Crystal record: C18H22As2O4 (P-1)

C18H22As2O4 was modelled from C18H22N2O4 (P-1) by replacing N by As.

VASP relaxed the cell in HSE06+D3, with PBE PAW potentials (H, C, O, As), a 520 eV cutoff, Gaussian smearing of 0.02 eV, 25% exact exchange screened at 0.2 1/Å, and energies, forces and stresses corrected to twice the k-points along each axis by r2SCAN's change. A copy was also relaxed with r2SCAN+D3(BJ) (our DFT code).

Computing times, on virtual CPUs of a shared AMD EPYC server
Method | k-points | One run
HSE06+D3 (VASP) | 3×3×2 | not given
r2SCAN+D3(BJ) (our DFT code) | 3×3×2 | 1.7 min on 1 CPU
MS2 (VASP) | 3×3×2 | not given
rMGGAC (VASP) | 3×3×2 | not given
B3PW91 (VASP) | 2×2×1 | not given
One run is the wall time to compute the 46-atom cell from scratch, at fixed geometry with those k-points, plus any analysis of its bands, orbitals and charges, which differs between methods. Semilocal runs correct the energies, forces and stresses of HSE06+D3 (VASP) for a coarse k-mesh, and a single run's time leaves them out.

An atom moved by 1.2 Å as the cell relaxed, so its bonds may not be those that it was built with. The cell's proportions changed by 36% as it relaxed. The formation energy's elemental references include diamond-cubic C. HSE06+D3 (VASP): In tests on layered crystals, this functional mostly had a layer's own lattice within 1%, but put the layers 2 to 3% too far apart. The HSE06+D3 k-mesh is coarse, which can put its gap about 0.05 eV off.

data_C18H22As2O4
_symmetry_space_group_name_H-M 'P-1'
_symmetry_Int_Tables_number 2
_cell_length_a 6.776
_cell_length_b 7.718
_cell_length_c 9.961
_cell_angle_alpha 93.07
_cell_angle_beta 101.46
_cell_angle_gamma 111.34
loop_
_atom_site_label
_atom_site_fract_x
_atom_site_fract_y
_atom_site_fract_z
H1 0.1584 0.8698 0.3355
H2 0.1435 0.4643 0.4986
H3 0.1429 0.2689 0.3994
H4 0.5064 0.3113 0.5358
H5 0.4942 0.5121 0.3468
H6 0.1421 0.6287 0.1335
H7 0.1661 0.4233 0.0721
H8 0.0432 0.6049 0.7723
H9 0.7205 0.2064 0.3591
H10 0.1705 0.0954 0.9444
H11 0.5342 0.71 0.1409
C1 0.0971 0.219 0.5963
C2 0.2026 0.3503 0.5031
C3 0.45 0.4264 0.5442
C4 0.1188 0.5384 0.0381
C5 0.72 0.3495 0.0401
C6 0.7852 0.3257 0.1772
C7 0.6498 0.219 0.2543
C8 0.3299 0.1536 0.0154
C9 0.4979 0.7336 0.0338
As1 0.3557 0.0887 0.1914
O1 0.0958 0.7766 0.394
O2 0.1722 0.1162 0.6564

At 0 K, rVV10 in our DFT code finds almost no stiffness against one strain.

Property | HSE06+D3 | r2SCAN+D3(BJ)
Band gap (eV) | 3.60 | 2.94
Formation energy (eV/atom) | n/a | −0.221
Volume per atom (Å³) | 10.24 | 9.95
Harmonic-mean electron mass (m_e) | n/a | 2.922

In HSE06+D3 the gap is nearly direct. The machine-learned potential SevenNet-0+D3(BJ) has no result, as it relaxes the crystal to another structure.